Relaxed structures: MgZnPI

A uniaxial stress strained a sheet of MgZnPI in its plane, at right angles to a shortest lattice vector. Positive strain is tensile. The atoms and the rest of the lattice relaxed, so that the only stress is the imposed one.

A sheet of MgZnPI, relaxed in LDA (VASP):
4
Lattice="0 4.0099 0 -3.4727 -2.0049 0 0 0 16.8693" pbc="T T F"
P -2.315 0 6.531
Zn -1.158 2.005 6.526
Mg -2.315 0 8.917
I -1.158 2.005 10.572

A sheet of MgZnPI, +1% uniaxial strain in its plane, at right angles to a shortest lattice vector, relaxed in LDA (VASP):
4
Lattice="0 3.995 0 -3.5074 -1.9975 0 0 0 16.8693" pbc="T T F"
P -2.35 0 6.532
Zn -1.169 1.998 6.527
Mg -2.339 0 8.919
I -1.158 1.998 10.568

A sheet of MgZnPI, +2% uniaxial strain in its plane, at right angles to a shortest lattice vector, relaxed in LDA (VASP):
4
Lattice="0 3.9809 0 -3.5422 -1.9905 0 0 0 16.8693" pbc="T T F"
P -2.389 0 6.534
Zn -1.185 1.99 6.529
Mg -2.357 0 8.92
I -1.153 1.99 10.563

A sheet of MgZnPI, +3% uniaxial strain in its plane, at right angles to a shortest lattice vector, relaxed in LDA (VASP):
4
Lattice="0 3.9675 0 -3.5769 -1.9837 0 0 0 16.8693" pbc="T T F"
P -2.448 0 6.536
Zn -1.223 1.984 6.53
Mg -2.355 0 8.922
I -1.128 1.984 10.558

A sheet of MgZnPI, +3% uniaxial strain in its plane, at right angles to a shortest lattice vector, other dimensions held, relaxed in LDA (VASP):
4
Lattice="0 4.0099 0 -3.5769 -2.005 0 0 0 16.8693" pbc="T T F"
P -2.419 0 6.538
Zn -1.203 2.005 6.533
Mg -2.375 0 8.925
I -1.158 2.005 10.55
